Computed properties of Nb8Ti3AlMo4 (Pm-3m)

This crystal was derived from Nb2WMo (Fm-3m) by replacing W by Al, then replacing 75% of the Al by Ta in an ordered pattern, then replacing Ta by Ti.

We optimised the atoms and lattice with plane-wave r2SCAN in VASP, keeping the symmetry. For comparison we relaxed it with PBEsol (VASP) and the machine-learned potential MACE-MPA-0.

Computing times, on virtual CPUs of a shared Intel Xeon server
Method | k-points | One run
r2SCAN (VASP) | 5×5×5 | 3 min on 8 CPUs
PBEsol (VASP) | 5×5×5 | 98 s on 4 CPUs
TPSS (VASP) | 5×5×5 | 7.3 min on 4 CPUs
MACE-MPA-0 | n/a | under 1 s on 1 CPU
One run is the wall time to compute the 16-atom cell from scratch, at fixed geometry with those k-points, plus any analysis of its bands, orbitals and charges, which differs between methods.

Optical values are for the mean permittivity over polarisations, from direct transitions, broadened by 0.1 eV or more, and lack excitons, local fields and phonons. They have a k-mesh of their own (8×8×8), which can leave them a few per cent off. Free electrons have Gaussian fillings of 0.2 eV here, and an assumed damping of 0.1 eV. In tests on known metals, the reflectance of orange or red light was typically 5 points off, but up to 30 in coloured ones such as copper and gold. In tests on known crystals, the index and extinction at 193 nm were typically 0.1 off, and at times 0.6. The density of states is a broadened average over interpolated bands, and can be 20% or more from the value at the Fermi level itself.

The crystal is cubic (Pm-3m). Its primitive cell in POSCAR format:
Nb8Ti3AlMo4
1.0
6.4708 0 0
0 6.4708 0
0 0 6.4708
Nb Mo Ti Al
8 4 3 1
Direct
0.2476 0.2476 0.2524
0.2476 0.7524 0.7476
0.7524 0.2476 0.7476
0.7524 0.7524 0.2524
0.7524 0.7524 0.7476
0.7524 0.2476 0.2524
0.2476 0.7524 0.2524
0.2476 0.2476 0.7476
0.5 0.5 0.5
0.5 0 0
0 0.5 0
0 0 0.5
0 0 0
0 0.5 0.5
0.5 0 0.5
0.5 0.5 0

At 0 K, MACE-MPA-0 finds no imaginary vibration at the zone centre.

Property | Method and value
Formation energy (eV/atom) | r2SCAN gives −0.069, PBEsol gives −0.063, MACE-MPA-0 gives −0.074
Volume per atom (Å³) | r2SCAN gives 16.93, PBEsol gives 16.47, MACE-MPA-0 gives 16.93
Reflectance at 589 nm (%) | r2SCAN gives 56.0, PBEsol gives 58.2
Refractive index at 589 nm | r2SCAN gives 3.16, PBEsol gives 3.34
Extinction coefficient at 193 nm | r2SCAN gives 2.77, PBEsol gives 2.66
Bulk modulus (GPa) | MACE-MPA-0 gives 159
Density of states within 0.4 eV of E_F (states/eV per atom) | r2SCAN gives 1.09, PBEsol gives 1.11

It has no band gap in r2SCAN, and the states at the Fermi level are mainly Nb d and Ti d.